NiTi2P2O10 (P21/c)

The starting structure is Materials Project mp-18281.

VASP relaxed the atoms and the lattice in PBE+U, with PBE PAW potentials (O, P, Ti_pv, Ni_pv), a 520 eV cutoff, Gaussian smearing of 0.05 eV, U = 6.2 eV on Ni d and 4×3×4 k-points along the computed cell's own vectors. r2SCAN was run once at that geometry, with no U, from the same starting spins. The spins are collinear and spin–orbit coupling is left out, so no moment has an orbital part. An atom's moment is the part within a sphere round it, so the atoms' moments needn't add up to the cell's. In a test, such moments on V to Ni lay typically 0.2 to 0.4 μB from measured ordered moments. In a test, a search of spin orders like the one below ended with antiparallel spins for three in four known antiferromagnets, and with parallel ones for seven in eight ferromagnets.

Computing times, on virtual CPUs of a shared Intel Xeon server
Method | k-points | Work | Runs | Total CPU time
PBE+U (VASP) | 4×3×4 | 1 cell of 30 atoms, relaxed | 3 | 2.5 h
r2SCAN (VASP) | 4×3×4 | 1 cell of 30 atoms, fixed geometry | 1 | 93 min
A total includes any relaxation, mostly from another method's geometry, and further runs for band edges, spin states, other properties or references, whose cells and meshes can differ.

The PBE+U formation energy is against the pure elements, each relaxed by the same method but with no U on Ni. It includes the fitted corrections of Wang et al. (2021) that the Materials Project uses: −0.687 eV for each O and −2.541 eV for each Ni. In a test on known compounds, such values lay typically 0.05 eV per atom from measured enthalpies, and over 0.18 in one case of ten. It doesn't show whether the crystal is stable against other compounds.

The crystal is monoclinic (P21/c). Its 30-atom cell in fractional coordinates:
a, b, c = 7.42, 7.446, 7.424 Å; α, β, γ = 90°, 119.56°, 90°
O 0.2711 0.1572 0.5009
O 0.7289 0.6572 0.9991
O 0.7289 0.8428 0.4991
O 0.2711 0.3428 0.0009
O 0.7139 0.5042 0.3135
O 0.2861 0.0042 0.1865
O 0.2861 0.4958 0.6865
O 0.7139 0.9958 0.8135
O 0.5593 0.2488 0.4129
O 0.4407 0.7488 0.0871
O 0.4407 0.7512 0.5871
O 0.5593 0.2512 0.9129
O 0.7614 0.4931 0.6751
O 0.2386 0.9931 0.8249
O 0.2386 0.5069 0.3249
O 0.7614 0.0069 0.1751
O 0.9442 0.2669 0.5707
O 0.0558 0.7669 0.9293
O 0.0558 0.7331 0.4293
O 0.9442 0.2331 0.0707
P 0.7455 0.3787 0.4944
P 0.2545 0.8787 0.0056
P 0.2545 0.6213 0.5056
P 0.7455 0.1213 0.9944
Ti 0.2355 0.2223 0.7074
Ti 0.7645 0.7223 0.7926
Ti 0.7645 0.7777 0.2926
Ti 0.2355 0.2777 0.2074
Ni 0.5 0.5 0
Ni 0.5 0 0.5

Spin moments in μB, in the same order of atoms:
PBE+U: 0.02 0.02 0.02 0.02 0.02 0.02 0.02 0.02 0.02 0.02 0.02 0.02 0.00 0.00 0.00 0.00 0.00 0.00 0.00 0.00 0.00 0.00 0.00 0.00 0.02 0.02 0.02 0.02 1.80 1.80
r2SCAN: 0.04 0.04 0.04 0.04 0.04 0.04 0.04 0.04 0.03 0.03 0.03 0.03 0.00 0.00 0.00 0.00 0.00 0.00 0.00 0.00 0.00 0.00 0.00 0.00 0.02 0.02 0.02 0.02 1.70 1.70

Property | Method and value
Net spin moment of the 30-atom cell | PBE+U gives 4.00 μB, r2SCAN gives 4.00 μB
Formation energy | PBE+U gives −2.895 eV/atom
Volume | PBE+U gives 11.89 Å³ per atom

In PBE+U the state given has parallel spins, and a gap at the computed k-points. Its spins started with sizes of 0.6 μB on Ti and 3 μB on Ni. The crystal was first relaxed from a start with parallel spins, and one other pattern of signs was then tried at that geometry. The first state is the one given. The other had antiparallel spins that cancel, and lay within 1 meV per atom of Ni of it, above or below. So small a difference leaves the true order open. The relaxation kept the symmetry of the atoms and their starting spins. Any distortions of under 0.02 Å were then averaged out.